Sc2AlInN4 (Pmm2)

Sc2AlInN4 was derived from ScInN2 (Pmmn; itself made from ScN by substitution) by replacing 50% of the In by Al in an ordered pattern.

How was it computed?
Structure relaxed by LDA in the program VASP. Also run on that structure: G0W0@PBE (VASP). Relaxed separately: the machine-learned potential PET-OMAD-S.

Computing times, on virtual CPUs of a shared server
Method | k-points | One run
LDA (VASP) | 8×6×4 | not given
r2SCAN+rVV10 (VASP) | 8×6×4 | not given
PBE0 (PySCF) | 4×3×2 | 2.2 h on 1 CPU
G0W0@PBE (VASP) | 4×3×2 | not given
PET-OMAD-S | n/a | under 1 s on 1 CPU
One run is the wall time to compute the 8-atom cell from scratch, at fixed geometry with those k-points, plus any analysis of its bands, orbitals and charges, which differs between methods.

The G0W0@PBE k-mesh misses a band edge, which was reached by a step of 0.16 eV along the LDA bands.

Where are the atoms?
data_Sc2AlInN4
_symmetry_space_group_name_H-M 'Pmm2'
_symmetry_Int_Tables_number 25
_cell_length_a 3.115
_cell_length_b 4.436
_cell_length_c 6.174
_cell_angle_alpha 90
_cell_angle_beta 90
_cell_angle_gamma 90
loop_
_atom_site_label
_atom_site_fract_x
_atom_site_fract_y
_atom_site_fract_z
N1 0 0.5 0.1096
N2 0 0.5 0.6297
N3 0.5 0 0.8671
N4 0.5 0 0.4008
Sc1 0 0 0.1238
Sc2 0.5 0.5 0.8651
Al1 0 0 0.6302
In1 0.5 0.5 0.3738

What does the calculation predict?
Property | Method and value
Band gap (eV) | LDA gives 1.12, G0W0@PBE gives 2.41
Formation energy (eV/atom) | LDA gives −1.447, PET-OMAD-S gives −1.239
Volume per atom (Å³) | LDA gives 10.66, PET-OMAD-S gives 10.87
Harmonic-mean electron mass (m_e) | LDA gives 0.545
Long-wavelength refractive index | LDA gives 2.91

In LDA the gap is indirect; the valence edge is mainly N p; the conduction edge is mainly Sc d. The hybrid PBE0 in the program PySCF disagrees on the band gap, giving 3.04 eV.

What is known of its stability?
At 0 K, LDA finds it unstable, with imaginary vibration at the zone centre (down to 82i cm⁻¹).